Relaxed structures: PdS

Films of PdS with (11-20) faces were cut to different thicknesses. Each has the bulk's composition, and bare surfaces. The in-plane lattice was held at the bulk's, and all atoms relaxed.

PdS (P63/mmc), relaxed in PBEsol (Quantum ESPRESSO):
{"group": "P6_3/mmc", "cell": {"a": 3.591, "c": 5.658}, "sites": [["Pd", "2a", 0, 0, 0], ["S", "2c", "1/3", "2/3", 0.25]]}

The (11-20) surface of PdS (P63/mmc), 5.4 Å film, relaxed in PBEsol (Quantum ESPRESSO):
12
Lattice="5.6574 0 0 0 6.2197 0 0 0 16.5841" pbc="T T F"
S 4.243 1.188 6.544
S 1.414 5.032 6.544
Pd 0 3.11 6.739
Pd 2.829 3.11 6.739
Pd 0 0 8.292
Pd 2.829 0 8.292
S 1.414 1.936 8.292
S 4.243 4.283 8.292
Pd 0 3.11 9.846
Pd 2.829 3.11 9.846
S 4.243 1.188 10.04
S 1.414 5.032 10.04

The (11-20) surface of PdS (P63/mmc), 7.2 Å film, relaxed in PBEsol (Quantum ESPRESSO):
16
Lattice="5.6574 0 0 0 6.2197 0 0 0 18.3761" pbc="T T F"
S 4.243 1.233 6.498
S 1.414 4.986 6.498
Pd 0 3.11 6.851
Pd 2.829 3.11 6.851
Pd 0 0 8.174
Pd 2.829 0 8.174
S 1.414 2.001 8.452
S 4.243 4.219 8.452
S 4.243 1.109 9.924
S 1.414 5.11 9.924
Pd 0 3.11 10.202
Pd 2.829 3.11 10.202
Pd 0 0 11.526
Pd 2.829 0 11.526
S 1.414 1.877 11.878
S 4.243 4.343 11.878

The (11-20) surface of PdS (P63/mmc), 9.0 Å film, relaxed in PBEsol (Quantum ESPRESSO):
20
Lattice="5.6574 0 0 0 6.2197 0 0 0 20.1681" pbc="T T F"
S 4.243 1.22 6.519
S 1.414 4.999 6.519
Pd 0 3.11 6.781
Pd 2.829 3.11 6.781
Pd 0 0 8.184
Pd 2.829 0 8.184
S 1.414 1.961 8.341
S 4.243 4.259 8.341
S 4.243 1.038 10.084
Pd 0 3.11 10.084
Pd 2.829 3.11 10.084
S 1.414 5.182 10.084
S 1.414 1.961 11.827
S 4.243 4.259 11.827
Pd 0 0 11.984
Pd 2.829 0 11.984
Pd 0 3.11 13.387
Pd 2.829 3.11 13.387
S 4.243 1.22 13.649
S 1.414 4.999 13.649

The (11-20) surface of PdS (P63/mmc), 10.8 Å film, relaxed in PBEsol (Quantum ESPRESSO):
24
Lattice="5.6574 0 0 0 6.2197 0 0 0 21.9602" pbc="T T F"
S 4.243 1.225 6.502
S 1.414 4.995 6.502
Pd 0 3.11 6.842
Pd 2.829 3.11 6.842
Pd 0 0 8.128
Pd 2.829 0 8.128
S 1.414 1.99 8.427
S 4.243 4.23 8.427
S 4.243 1.044 10.002
S 1.414 5.175 10.002
Pd 0 3.11 10.136
Pd 2.829 3.11 10.136
Pd 0 0 11.824
Pd 2.829 0 11.824
S 1.414 2.065 11.958
S 4.243 4.154 11.958
S 4.243 1.12 13.534
S 1.414 5.1 13.534
Pd 0 3.11 13.832
Pd 2.829 3.11 13.832
Pd 0 0 15.118
Pd 2.829 0 15.118
S 1.414 1.885 15.458
S 4.243 4.335 15.458
